Relaxed structures: BaF2

Biaxial strain was applied to BaF2 in the (001) plane. Positive strain is tensile. The atoms and the rest of the lattice relaxed, so that the only stress is the imposed one.

BaF2 (Fm-3m), -1% biaxial strain in the (001) plane, relaxed in PBEsol (VASP):
{"group": "I4/mmm", "cell": {"a": 4.292, "c": 6.189}, "sites": [["Ba", "2a", 0, 0, 0], ["F", "4d", 0, 0.5, 0.25]]}

BaF2 (Fm-3m), -2% biaxial strain in the (001) plane, relaxed in PBEsol (VASP):
{"group": "I4/mmm", "cell": {"a": 4.249, "c": 6.249}, "sites": [["Ba", "2a", 0, 0, 0], ["F", "4d", 0, 0.5, 0.25]]}

BaF2 (Fm-3m), -3% biaxial strain in the (001) plane, relaxed in PBEsol (VASP):
{"group": "I4/mmm", "cell": {"a": 4.205, "c": 6.311}, "sites": [["Ba", "2a", 0, 0, 0], ["F", "4d", 0, 0.5, 0.25]]}

BaF2 (Fm-3m), -3% biaxial strain in the (001) plane, other dimensions held, relaxed in PBEsol (VASP):
{"group": "I4/mmm", "cell": {"a": 4.205, "c": 6.131}, "sites": [["Ba", "2a", 0, 0, 0], ["F", "4d", 0, 0.5, 0.25]]}
